Relaxed structures: WSTe

In strained WSTe, one Te atom in 8 was replaced by As or I. All runs used one cell of 24 atoms, in which the atoms and the lattice normal to the strained plane relaxed.

As substituting for Te in WSTe (P-3m1), under -2.25% of biaxial strain in the (0001) plane (on the ordered crystal's own axes), 1 in 8, relaxed in PBE+D3(BJ) (GPAW):
{"group": "P3m1", "cell": {"a": 6.493, "c": 12.867}, "sites": [["As", "1a", 0, 0, 0.1335], ["S", "1a", 0, 0, 0.3922], ["S", "1c", "2/3", "1/3", 0.6089], ["S", "3d", 0.0002, 0.5001, 0.3882], ["S", "3d", 0.1667, 0.3335, 0.6086], ["Te", "1c", "2/3", "1/3", 0.8767], ["Te", "3d", 0.0006, 0.5003, 0.1229], ["Te", "3d", 0.1661, 0.3322, 0.8779], ["W", "1a", 0, 0, 0.7254], ["W", "1c", "2/3", "1/3", 0.2741], ["W", "3d", 0.0009, 0.5004, 0.7255], ["W", "3d", 0.1631, 0.3262, 0.2733]]}

I substituting for Te in WSTe (P-3m1), under -2.25% of biaxial strain in the (0001) plane (on the ordered crystal's own axes), 1 in 8, relaxed in PBE+D3(BJ) (GPAW) (doubtful):
{"group": "P3m1", "cell": {"a": 6.493, "c": 13.11}, "sites": [["I", "1a", 0, 0, 0.1191], ["S", "1a", 0, 0, 0.3897], ["S", "1c", "2/3", "1/3", 0.6104], ["S", "3d", 0.0027, 0.5013, 0.3907], ["S", "3d", 0.1668, 0.3335, 0.6104], ["Te", "1c", "2/3", "1/3", 0.8752], ["Te", "3d", 0.1667, 0.3334, 0.8748], ["Te", "3d", 0.5003, 0.0006, 0.1247], ["W", "1a", 0, 0, 0.726], ["W", "1c", "2/3", "1/3", 0.2746], ["W", "3d", 0.1671, 0.3341, 0.2748], ["W", "3d", 0.5001, 0.0002, 0.7262]]}
